Relaxed structures: Ag

In pure Ag, one Ag atom in 27 was replaced by W or Pb. All runs used one cell of 27 atoms, in which the atoms and the lattice relaxed.

Ag (Fm-3m), relaxed in r2SCAN+SOC:
{"group": "Fm-3m", "cell": {"a": 4.101}, "sites": [["Ag", "4a", 0, 0, 0]]}

W substituting for Ag in Ag (Fm-3m), 1 in 27, relaxed in r2SCAN:
{"group": "Fm-3m", "cell": {"a": 12.302}, "sites": [["Ag", "24e", 0, 0, 0.3338], ["Ag", "32f", 0.1665, 0.1665, 0.3335], ["Ag", "48h", 0, 0.1654, 0.1654], ["W", "4a", 0, 0, 0]]}

W substituting for Ag in Ag (Fm-3m), 1 in 27, relaxed in PBEsol:
{"group": "Fm-3m", "cell": {"a": 12.152}, "sites": [["Ag", "24e", 0, 0, 0.3338], ["Ag", "32f", 0.1666, 0.1666, 0.3334], ["Ag", "48h", 0, 0.1656, 0.1656], ["W", "4a", 0, 0, 0]]}

W substituting for Ag in Ag (Fm-3m), 1 in 27, relaxed in r2SCAN+SOC:
{"group": "Fm-3m", "cell": {"a": 12.297}, "sites": [["Ag", "24e", 0, 0, 0.3337], ["Ag", "32f", 0.1665, 0.1665, 0.3335], ["Ag", "48h", 0, 0.1655, 0.1655], ["W", "4a", 0, 0, 0]]}

W substituting for Ag in Ag (Fm-3m), 1 in 27, relaxed in HSE06:
{"group": "Fm-3m", "cell": {"a": 12.397}, "sites": [["Ag", "24e", 0, 0, 0.3336], ["Ag", "32f", 0.1664, 0.1664, 0.3336], ["Ag", "48h", 0, 0.1649, 0.1649], ["W", "4a", 0, 0, 0]]}

Pb substituting for Ag in Ag (Fm-3m), 1 in 27, relaxed in r2SCAN:
{"group": "Fm-3m", "cell": {"a": 12.407}, "sites": [["Ag", "24e", 0, 0, 0.3338], ["Ag", "32f", 0.1665, 0.1665, 0.3335], ["Ag", "48h", 0, 0.1697, 0.1697], ["Pb", "4a", 0, 0, 0]]}

Pb substituting for Ag in Ag (Fm-3m), 1 in 27, relaxed in PBEsol:
{"group": "Fm-3m", "cell": {"a": 12.252}, "sites": [["Ag", "24e", 0, 0, 0.3338], ["Ag", "32f", 0.1666, 0.1666, 0.3334], ["Ag", "48h", 0, 0.1694, 0.1694], ["Pb", "4a", 0, 0, 0]]}

Pb substituting for Ag in Ag (Fm-3m), 1 in 27, relaxed in r2SCAN+SOC:
{"group": "Fm-3m", "cell": {"a": 12.401}, "sites": [["Ag", "24e", 0, 0, 0.3339], ["Ag", "32f", 0.1665, 0.1665, 0.3335], ["Ag", "48h", 0, 0.1697, 0.1697], ["Pb", "4a", 0, 0, 0]]}

Pb substituting for Ag in Ag (Fm-3m), 1 in 27, relaxed in HSE06:
{"group": "Fm-3m", "cell": {"a": 12.506}, "sites": [["Ag", "24e", 0, 0, 0.3338], ["Ag", "32f", 0.1665, 0.1665, 0.3335], ["Ag", "48h", 0, 0.1694, 0.1694], ["Pb", "4a", 0, 0, 0]]}
